Computed properties of NbVMo2 (F-43m)

NbVMo2 was built from NbWMo2 (F-43m) by replacing W by V.

How was it computed?
The geometry is from r2SCAN (our DFT code, 500 eV cutoff) under symmetry constraints. Values from the hybrid HSE06 (our DFT code) follow a separate relaxation.

Computing times, on virtual CPUs of a shared AMD EPYC server
Method | k-points | One run
r2SCAN (our DFT code) | 10×10×10 | 23 s on 1 CPU
LAK (VASP) | 10×10×10 | not given
mBEEF (VASP) | 10×10×10 | not given
HSE06 (our DFT code) | 8×8×8 | 58 s on 2 CPUs
RPA@r2SCAN (VASP) | n/a | not given
One run is the wall time to compute the 4-atom cell from scratch, at fixed geometry with those k-points, plus any analysis of its bands, orbitals and charges, which differs between methods. The RPA's time for a cell covers about twenty starts of its program, on the primitive cell and several k-meshes, which count as one run.

The plasma energy is the unscreened one, from the bands' slopes on the Fermi surface, which was sampled on a fine grid of its own, and not on the k-mesh. It is not the plasmon's energy, which is shifted by transitions between bands. Among metals that have been measured, Drude fits to optical data mostly come within 10% of such values for simple and noble metals. They are up to about 40% lower for transition metals and their compounds, and lower still for strongly correlated ones. The resistivity is only the part that phonons cause in a perfect, ordered crystal, by the Boltzmann equation with harmonic phonons and no thermal expansion. ABINIT's is scaled to our DFT code's PBEsol plasma energy. In tests, half of 74 compounds measured 1.1 to 2 times r2SCAN's value, or 1.2 to 2.1 times PBEsol's, in part from their defects. A quarter measured more, carbides often several times as much, and a few about a third less than was computed. HSE06 tends to make a metal's bands too wide and its moments too large, so a GGA is often nearer to measurement.

Where are the atoms?
Cubic, F-43m (No. 216), with a = 6.287 Å
Nb 4a (0, 0, 0)
Mo 4b (0, 0, 1/2), 4d (1/4, 1/4, 3/4)
V 4c (1/4, 1/4, 1/4)

What is known of its stability?
At 0 K, r2SCAN finds no imaginary vibration in a supercell of 256 atoms. The RPA's numerical error is about 5 meV per atom in a crystal with a clear gap and 15 in one without, or at times three times that, so it doesn't resolve smaller differences. In RPA@r2SCAN (VASP), at the r2SCAN geometry, this crystal's formation energy from the elements is −0.076 eV/atom.

What does the calculation predict?
Property | r2SCAN | HSE06
Formation energy (eV/atom) | −0.080 | −0.079
Volume per atom (Å³) | 15.53 | 15.27
Resistivity from phonons at 300 K (mean over directions), in μΩ cm | 6.50 | n/a
Drude plasma energy (mean over directions), in eV | 7.54 | n/a

It has no band gap in r2SCAN, and the states at the Fermi level are mainly V d and Mo d. It has none in HSE06 either.